Cubic IrRhCuGa from first principles

This crystal was modelled from IrRhZnGa (F-43m) by replacing Zn by Cu.

We optimised the atoms and lattice with plane-wave r2SCAN in our DFT code, keeping the symmetry. We then ran RPA@r2SCAN (VASP) on the result. For comparison we relaxed it with the hybrid HSE06 (our DFT code) and PBEsol (our DFT code).

Computing times, on virtual CPUs of a shared AMD EPYC server
Method | k-points | One run
r2SCAN (our DFT code) | 11×11×11 | 45 s on 1 CPU
PBEsol (our DFT code) | 11×11×11 | 22 s on 1 CPU
MN12-L (VASP) | 11×11×11 | not given
MS2 (GPAW) | 11×11×11 | not given
HSE06 (our DFT code) | 9×9×9 | 36 s on 4 CPUs
RPA@r2SCAN (VASP) | n/a | not given
One run is the wall time to compute the 4-atom cell from scratch, at fixed geometry with those k-points, plus any analysis of its bands, orbitals and charges, which differs between methods. The RPA's time for a cell covers about twenty starts of its program, on the primitive cell and several k-meshes, which count as one run.

The RPA's numerical error is about 5 meV per atom in a crystal with a clear gap and 15 in one without, or at times three times that, so it doesn't resolve smaller differences. The Fermi velocity is from interpolated bands, which at times puts it 10 to 20% too low. HSE06 tends to make a metal's bands too wide and its moments too large, so a GGA is often nearer to measurement. The density of states is a broadened average over interpolated bands, and can be 20% or more from the value at the Fermi level itself.

The crystal is cubic, F-43m (No. 216), with a = 5.955 Å. Its sites are Cu 4c (1/4, 1/4, 1/4); Ga 4d (1/4, 1/4, 3/4); Rh 4a (0, 0, 0); Ir 4b (0, 0, 1/2).

Property | r2SCAN | HSE06 | PBEsol | RPA@r2SCAN
Formation energy (eV/atom) | −0.289 | −0.374 | −0.250 | −0.297
Volume per atom (Å³) | 13.20 | 13.20 | 13.06 | n/a
Bulk modulus (GPa) | n/a | 230 | 240 | n/a
Density of states at E_F (states/eV per atom) | 0.89 | 0.46 | 0.99 | n/a
Shear modulus (GPa) | n/a | 97 | 91 | n/a
Debye temperature from elasticity (K) | n/a | 378 | 366 | n/a
Highest phonon at Γ (cm⁻¹) | 230 | 235 | 234 | n/a
Mean Fermi velocity (10⁵ m/s) | 4.0 | 7.4 | 3.6 | n/a

It has no band gap in r2SCAN, and the states at the Fermi level are mainly Ir d, Rh d and Cu d. It has none in HSE06 either.

At 0 K, r2SCAN finds no imaginary vibration at the zone centre.